Relaxed structures: MgAu6In

One point defect at a time was put into MgAu6In: Au vacancy (site 2 of 2); In interstitial; O interstitial. The perfect cell has 24 atoms. Its lattice was held, and the atoms relaxed.

MgAu6In (P-6m2), relaxed in PBEsol:
{"group": "P-6m2", "cell": {"a": 5.792, "c": 4.798}, "sites": [["Au", "3j", 0.0015, 0.5007, 0], ["Au", "3k", 0.1652, 0.3305, 0.5], ["In", "1f", "2/3", "1/3", 0.5], ["Mg", "1a", 0, 0, 0]]}

A neutral Au vacancy (site 2 of 2) in MgAu6In (P-6m2), 24-atom cell, relaxed in r2SCAN:
23
Lattice="-4.839 -5.8367 0 4.839 -2.9183 5.0547 -4.839 2.9183 5.0547" pbc="T T T"
Au -4.857 -4.335 2.483
Au 0.004 -1.468 2.5
In -2.42 -5.837 3.325
In -2.399 0.193 3.332
Au -2.434 -2.813 3.35
Au 0.02 -5.896 5.018
Au -4.859 -5.778 5.018
Mg -4.862 -2.919 5.003
Mg 0 -2.918 5.007
Au -4.839 0 4.993
Au -2.38 -4.387 5.838
Au -7.305 -4.336 5.841
Au -7.212 -1.501 5.841
Au 2.38 -1.45 5.838
Au 2.413 -4.348 5.867
Au -2.413 -1.489 5.867
Au -4.821 -4.42 7.538
Au -0.044 -4.406 7.549
Au 0.044 -1.43 7.549
Au -4.843 -1.45 7.555
In -2.44 -3.111 8.387
Au -2.405 -0.105 8.405
Mg -4.816 -5.836 10.058

A neutral Au vacancy (site 2 of 2) in MgAu6In (P-6m2), 24-atom cell, relaxed in PBEsol:
23
Lattice="-4.7977 -5.7923 0 4.7977 -2.8962 5.0163 -4.7977 2.8962 5.0163" pbc="T T T"
Au -4.811 -4.303 2.459
Au -0.003 -1.453 2.476
In -2.399 -5.792 3.309
Au -2.409 -2.806 3.319
In -2.384 0.187 3.309
Au 0.018 -5.836 4.978
Au -4.816 -5.748 4.978
Mg -4.832 -2.898 4.957
Mg 0 -2.896 4.968
Au -4.798 0 4.964
Au -2.369 -4.356 5.804
Au -7.234 -4.316 5.818
Au 2.401 -4.322 5.816
Au -7.159 -1.476 5.818
Au -2.401 -1.47 5.816
Au 2.369 -1.436 5.804
Au -4.785 -4.386 7.476
Au -0.022 -4.364 7.483
Au -4.795 -1.443 7.493
Au 0.022 -1.429 7.483
In -2.414 -3.083 8.325
Au -2.389 -0.09 8.335
Mg -4.763 -5.791 9.974

A neutral In interstitial in MgAu6In (P-6m2), 24-atom cell, relaxed in r2SCAN:
25
Lattice="-4.839 -5.837 0 4.839 -2.9185 5.0544 -4.839 2.9185 5.0544" pbc="T T T"
Au -3.845 -5.543 1.769
Au -0.26 -2.039 2.262
Au -5.505 -3.981 3.126
In -2.263 -0.391 3.079
Au -2.615 -3.247 3.468
In -1.946 -5.968 3.616
Au 0.206 -0.356 4.678
Au -4.449 0.049 4.729
Mg -0.132 -3.092 4.894
Mg -4.602 -2.726 5.194
Au 0.279 -6.245 5.253
Au 2.217 -4.242 5.544
In -7.072 -4.455 5.584
Au -2.267 -1.556 5.744
Au -2.283 -7.349 5.916
Au -6.64 -1.086 5.949
Au -2.38 -4.499 6.015
Au -4.914 -4.572 7.193
Au 0.202 -1.47 7.301
Au 0.102 -4.397 7.404
Au -4.533 -1.85 7.746
Au -2.532 0.081 8.103
In -2.041 -2.813 8.316
Au -2.825 -5.393 8.772
Mg -0.391 -0.189 9.693

A neutral In interstitial in MgAu6In (P-6m2), 24-atom cell, relaxed in PBEsol:
25
Lattice="-4.7977 -5.7926 0 4.7977 -2.8963 5.016 -4.7977 2.8963 5.016" pbc="T T T"
Au -3.804 -5.541 1.733
Au -0.272 -2.024 2.258
Au -5.43 -3.936 3.011
In -2.242 -0.351 3.063
Au -2.596 -3.197 3.432
In -1.927 -5.897 3.578
Au 0.19 -0.282 4.648
Au -4.417 0.04 4.72
Mg -0.109 -3.049 4.855
Mg -4.583 -2.733 5.135
Au 0.271 -6.198 5.217
In -6.98 -4.453 5.55
Au 2.213 -4.235 5.523
Au -2.251 -1.558 5.715
Au 2.492 -1.51 5.835
Au -6.595 -1.095 5.916
Au -2.353 -4.48 5.969
Au -4.849 -4.533 7.183
Au 0.182 -1.455 7.252
Au 0.103 -4.328 7.353
Au -4.487 -1.829 7.672
Au -2.52 0.09 8.055
In -2.042 -2.811 8.269
Au -2.774 -5.392 8.719
Mg -0.393 -0.192 9.619

A neutral O interstitial in MgAu6In (P-6m2), 24-atom cell, relaxed in r2SCAN:
25
Lattice="-4.839 -5.837 0 4.839 -2.9185 5.0544 -4.839 2.9185 5.0544" pbc="T T T"
Au -2.659 -4.186 0.612
Au -4.824 -4.325 2.493
Au -0.018 -1.302 2.45
Au 0.117 -4.058 2.591
In -2.494 -5.809 3.287
Au -2.415 -2.93 3.267
In -2.442 -0.023 3.26
Au -7.163 -2.985 3.384
Au -0.121 -5.744 4.909
Mg -4.859 -2.945 5.049
Mg -0.033 -2.903 5.029
Mg 4.784 -2.927 5.044
Au -5.009 -0.037 5.01
Au -0.087 -0.049 5.077
Au -2.647 1.254 5.693
Au -2.43 -7.274 5.805
Au -2.479 -4.401 5.801
Au 2.377 -4.26 5.812
Au -2.486 -1.578 5.776
O -5.899 -2.947 6.697
Au -0.037 -1.615 7.494
Au -0.021 -4.42 7.559
Au -4.676 -4.695 7.68
In -2.485 -2.886 8.273
Au -2.352 0.083 8.359

A neutral O interstitial in MgAu6In (P-6m2), 24-atom cell, relaxed in PBEsol:
25
Lattice="-4.7977 -5.7926 0 4.7977 -2.8963 5.016 -4.7977 2.8963 5.016" pbc="T T T"
Au -2.619 -4.181 0.624
Au -0.039 -1.31 2.438
Au -4.804 -4.3 2.457
Au 0.108 -4.047 2.549
Au -2.403 -2.917 3.237
In -2.496 -5.766 3.287
Au -7.122 -2.955 3.349
In -2.43 -0.028 3.251
Au -0.108 -5.722 4.869
Mg -4.798 -2.921 4.982
Mg -0.028 -2.873 4.979
Mg 4.74 -2.913 4.993
Au -4.948 -0.037 4.973
Au -0.081 -0.029 5.037
Au -2.445 -1.546 5.741
Au -2.611 1.271 5.673
Au -2.415 -7.221 5.777
Au -2.433 -4.361 5.771
Au 2.347 -4.247 5.766
O -5.839 -2.921 6.648
Au -0.024 -4.387 7.483
Au -0.029 -1.586 7.451
Au -4.648 -4.635 7.6
In -2.456 -2.86 8.225
Au -2.345 0.084 8.291
